Computed properties of VWSi4 (C2/m)

The starting structure is that of WSi2 (I4/mmm), with 1/2 of the W replaced by V in one ordered arrangement.

Method
PBE: plane-wave DFT (GPAW), gave the structure
MACE-MPA-0: machine-learned potential, relaxed for itself

Computing times, on virtual CPUs of a shared server
Method | k-points | One run
PBE (GPAW) | 14×14×7 | 6.1 min on 8 CPUs
MACE-MPA-0 | n/a | under 1 s on 1 CPU
One run is the wall time to compute the 6-atom cell from scratch, at fixed geometry with those k-points, plus any analysis of its bands, orbitals and charges, which differs between methods.

The density of states is a broadened average over interpolated bands, and can be 20% or more from the value at the Fermi level itself.

Structure
The crystal is monoclinic (C2/m). Its primitive cell in fractional coordinates:
a, b, c = 4.528, 4.528, 6.369 Å; α, β, γ = 110.57°, 110.57°, 41.35°
Si 0.6644 0.6644 0.8261
Si 0.334 0.334 0.6612
Si 0.666 0.666 0.3388
Si 0.3356 0.3356 0.1739
V 0 0 0.5
W 0 0 0

Stability
At 0 K, MACE-MPA-0 finds no imaginary vibration in a supercell of 48 atoms.

Properties
Property | Method and value
Formation energy (eV/atom) | PBE gives −0.380, MACE-MPA-0 gives −0.393
Volume per atom (Å³) | PBE gives 13.33, MACE-MPA-0 gives 13.18
Bulk modulus (GPa) | MACE-MPA-0 gives 239
Density of states at E_F (states/eV per atom) | PBE gives 0.34

It has no band gap in PBE, and the states at the Fermi level are mainly V d and W d.